Relaxed structures: Ba2AlVSe6

In Ba2AlVSe6, every V atom was replaced by P, As, Nb or Ta. Each began in the structure of Ba2AlVSe6, and the atoms and the lattice relaxed within its symmetry.

Ba2AlPSe6 (P4/mmm), held on the lattice of Ba2AlVSe6, relaxed in PBE (GPAW):
{"group": "P4/mmm", "cell": {"a": 4.986, "c": 10.315}, "sites": [["Al", "1a", 0, 0, 0], ["Ba", "2h", 0.5, 0.5, 0.2514], ["P", "1b", 0, 0, 0.5], ["Se", "2e", 0, 0.5, 0.5], ["Se", "2f", 0, 0.5, 0], ["Se", "2g", 0, 0, 0.2556]]}
